Relaxed structures: In4AsSb3

Films of In4AsSb3 with (010) faces were cut to different thicknesses. Each has the bulk's composition, and bare surfaces. Indices refer to the conventional cell of the ordered crystal (C2/m). On the cubic axes of the simpler crystal in which As and Sb aren't told apart, (010) is of the type {110}. The in-plane lattice was held at the bulk's, and all atoms relaxed.

In4AsSb3 (C2/m), relaxed in PBEsol:
{"group": "C2/m", "cell": {"a": 14.138, "b": 4.144, "c": 7.279, "beta": 100.41}, "sites": [["As", "2d", 0, 0.5, 0.5], ["In", "4i", 0.1147, 0, 0.3888], ["In", "4i", 0.1231, 0.5, 0.8563], ["Sb", "2a", 0, 0, 0], ["Sb", "4i", 0.2447, 0.5, 0.2519]]}

The (010) surface of In4AsSb3 (C2/m), 4.2 Å film, relaxed in r2SCAN:
16
Lattice="7.3397 0.0026 0 -2.5588 13.9843 0 0 0 15.0786" pbc="T T F"
Sb -1.279 6.992 6.034
Sb 1.221 3.369 6.16
Sb 3.56 10.618 6.16
As 3.67 0.001 6.589
In 3.589 5.217 6.946
In 1.192 8.77 6.946
In 5.969 1.672 7.241
In -1.188 12.315 7.241
In 0.092 5.323 7.838
In 4.689 8.664 7.838
In 2.471 1.778 8.132
In 2.31 12.209 8.132
As 2.39 6.993 8.489
Sb 4.839 3.625 8.919
Sb -0.058 10.361 8.919
Sb 0 0 9.045

The (010) surface of In4AsSb3 (C2/m), 4.2 Å film, relaxed in PBEsol:
16
Lattice="7.2838 -0.0065 0 -2.5567 13.9065 0 0 0 15.0786" pbc="T T F"
Sb -1.278 6.953 6.075
Sb 1.203 3.366 6.163
Sb 3.524 10.534 6.163
As 3.642 -0.003 6.524
In 3.552 5.202 6.969
In 1.175 8.698 6.969
In 5.939 1.674 7.183
In -1.212 12.226 7.183
In 0.066 5.273 7.895
In 4.661 8.627 7.895
In 2.453 1.745 8.11
In 2.274 12.155 8.11
As 2.364 6.95 8.555
Sb 4.803 3.581 8.916
Sb -0.075 10.319 8.916
Sb 0 0 9.004

The (010) surface of In4AsSb3 (C2/m), 6.2 Å film, relaxed in r2SCAN:
24
Lattice="7.3397 0.0026 0 -2.5588 13.9843 0 0 0 17.1571" pbc="T T F"
Sb 1.586 3.076 6.274
Sb 3.195 10.911 6.274
As 3.67 0.001 6.354
In 6.028 1.663 6.477
In -1.247 12.324 6.477
In 3.551 5.277 6.742
In 1.23 8.71 6.742
Sb -1.279 6.992 7.122
Sb 0 0 8.579
In 2.72 1.481 8.579
Sb 5.011 3.452 8.579
In 0.454 4.712 8.579
As 2.39 6.993 8.579
In 4.327 9.275 8.579
Sb -0.23 10.535 8.579
In 2.061 12.506 8.579
Sb -1.279 6.992 10.035
In 3.551 5.277 10.415
In 1.23 8.71 10.415
In 6.028 1.663 10.681
In -1.247 12.324 10.681
As 3.67 0.001 10.803
Sb 1.586 3.076 10.883
Sb 3.195 10.911 10.883

The (010) surface of In4AsSb3 (C2/m), 6.2 Å film, relaxed in PBEsol:
24
Lattice="7.2838 -0.0065 0 -2.5567 13.9065 0 0 0 17.1571" pbc="T T F"
As 3.642 -0.003 6.236
Sb 1.667 2.815 6.24
Sb 3.06 11.085 6.24
In 6.021 1.646 6.476
In -1.294 12.254 6.476
In 3.487 5.193 6.717
In 1.24 8.707 6.717
Sb -1.278 6.953 7.154
Sb 0 0 8.579
In 2.774 1.398 8.579
Sb 4.983 3.428 8.579
In 0.514 4.564 8.579
As 2.364 6.95 8.579
In 4.213 9.336 8.579
Sb -0.255 10.472 8.579
In 1.953 12.502 8.579
Sb -1.278 6.953 10.003
In 3.487 5.193 10.44
In 1.24 8.707 10.44
In 6.021 1.646 10.681
In -1.294 12.254 10.681
As 3.642 -0.003 10.922
Sb 1.667 2.815 10.917
Sb 3.06 11.085 10.917

The (010) surface of In4AsSb3 (C2/m), 8.3 Å film, relaxed in r2SCAN:
32
Lattice="7.3397 0.0026 0 -2.5588 13.9843 0 0 0 19.2357" pbc="T T F"
Sb 1.207 3.468 6.309
Sb -1.279 6.992 6.344
Sb 3.574 10.519 6.309
As 3.67 0.001 6.494
In 5.972 1.687 6.671
In -1.191 12.3 6.671
In 3.532 5.323 6.761
In 1.249 8.664 6.761
In 2.503 1.684 8.284
In 0.082 5.286 8.302
In 4.698 8.701 8.302
In 2.278 12.303 8.284
Sb 0 0 8.641
Sb 4.851 3.524 8.647
As 2.39 6.993 8.604
Sb -0.07 10.463 8.647
As 3.67 0.001 10.632
Sb 1.209 3.471 10.589
Sb -1.279 6.992 10.594
Sb 3.572 10.516 10.589
In 5.978 1.708 10.934
In -1.197 12.279 10.934
In 3.557 5.311 10.951
In 1.224 8.676 10.951
In 2.528 1.672 12.475
In 2.253 12.315 12.475
In 0.089 5.308 12.564
In 4.692 8.679 12.564
As 2.39 6.993 12.742
Sb 0 0 12.892
Sb 4.853 3.527 12.926
Sb -0.072 10.46 12.926

The (010) surface of In4AsSb3 (C2/m), 8.3 Å film, relaxed in PBEsol:
32
Lattice="7.2838 -0.0065 0 -2.5567 13.9065 0 0 0 19.2357" pbc="T T F"
Sb 1.205 3.401 6.374
Sb -1.278 6.953 6.359
Sb 3.522 10.499 6.374
As 3.642 -0.003 6.506
In 5.929 1.669 6.699
In -1.202 12.231 6.699
In 3.498 5.277 6.77
In 1.229 8.623 6.77
In 2.511 1.638 8.349
In 0.075 5.258 8.306
In 4.653 8.642 8.306
In 2.216 12.262 8.349
As 2.364 6.95 8.646
Sb 0 0 8.691
Sb 4.824 3.512 8.689
Sb -0.097 10.388 8.689
Sb 1.181 3.434 10.547
Sb -1.278 6.953 10.545
Sb 3.546 10.466 10.547
As 3.642 -0.003 10.589
In 5.931 1.689 10.93
In 3.494 5.309 10.886
In 1.233 8.591 10.886
In -1.204 12.211 10.93
In 2.507 1.67 12.465
In 0.076 5.278 12.536
In 4.651 8.622 12.536
In 2.22 12.23 12.465
As 2.364 6.95 12.729
Sb 0 0 12.877
Sb 4.8 3.545 12.862
Sb -0.073 10.355 12.862

The (010) surface of In4AsSb3 (C2/m), 10.4 Å film, relaxed in r2SCAN:
40
Lattice="7.3397 0.0026 0 -2.5588 13.9843 0 0 0 21.3142" pbc="T T F"
Sb -1.279 6.992 6.154
As 3.67 0.001 6.274
Sb 1.185 3.272 6.372
Sb 3.596 10.715 6.372
In 5.906 1.713 6.604
In 3.524 5.263 6.633
In 1.257 8.724 6.633
In -1.125 12.274 6.604
In 0.109 5.363 8.036
In 4.672 8.624 8.036
In 2.573 1.453 8.263
In 2.208 12.534 8.263
As 2.39 6.993 8.495
Sb 0 0 8.661
Sb 4.616 3.465 8.665
Sb 0.165 10.522 8.665
As 3.67 0.001 10.657
In 6.012 1.749 10.657
Sb 0.57 4.217 10.657
In 3.386 5.366 10.657
Sb -1.279 6.992 10.657
In 1.395 8.621 10.657
Sb 4.21 9.77 10.657
In -1.231 12.238 10.657
Sb 4.616 3.465 12.649
Sb 0.165 10.522 12.649
Sb 0 0 12.654
As 2.39 6.993 12.819
In 2.573 1.453 13.051
In 2.208 12.534 13.051
In 0.109 5.363 13.278
In 4.672 8.624 13.278
In 5.906 1.713 14.71
In 3.524 5.263 14.681
In 1.257 8.724 14.681
In -1.125 12.274 14.71
Sb 1.185 3.272 14.942
Sb 3.596 10.715 14.942
As 3.67 0.001 15.04
Sb -1.279 6.992 15.16

The (010) surface of In4AsSb3 (C2/m), 10.4 Å film, relaxed in PBEsol:
40
Lattice="7.2838 -0.0065 0 -2.5567 13.9065 0 0 0 21.3142" pbc="T T F"
Sb -1.278 6.953 6.149
As 3.642 -0.003 6.317
Sb 1.193 3.232 6.45
Sb 3.534 10.668 6.45
In 5.856 1.695 6.639
In 3.477 5.239 6.647
In 1.25 8.661 6.647
In -1.129 12.205 6.639
In 0.074 5.343 8.051
In 4.653 8.557 8.051
In 2.576 1.443 8.337
In 2.151 12.457 8.337
As 2.364 6.95 8.541
Sb 0 0 8.678
Sb 4.624 3.486 8.696
Sb 0.103 10.414 8.696
As 3.642 -0.003 10.657
In 5.965 1.721 10.657
Sb 0.552 4.185 10.657
In 3.356 5.342 10.657
Sb -1.278 6.953 10.657
In 1.371 8.558 10.657
Sb 4.175 9.715 10.657
In -1.238 12.179 10.657
Sb 0 0 12.636
Sb 4.624 3.486 12.618
Sb 0.103 10.414 12.618
As 2.364 6.95 12.773
In 2.576 1.443 12.978
In 2.151 12.457 12.978
In 0.074 5.343 13.263
In 4.653 8.557 13.263
In 5.856 1.695 14.675
In 3.477 5.239 14.667
In 1.25 8.661 14.667
In -1.129 12.205 14.675
Sb 1.193 3.232 14.864
Sb 3.534 10.668 14.864
As 3.642 -0.003 14.997
Sb -1.278 6.953 15.165
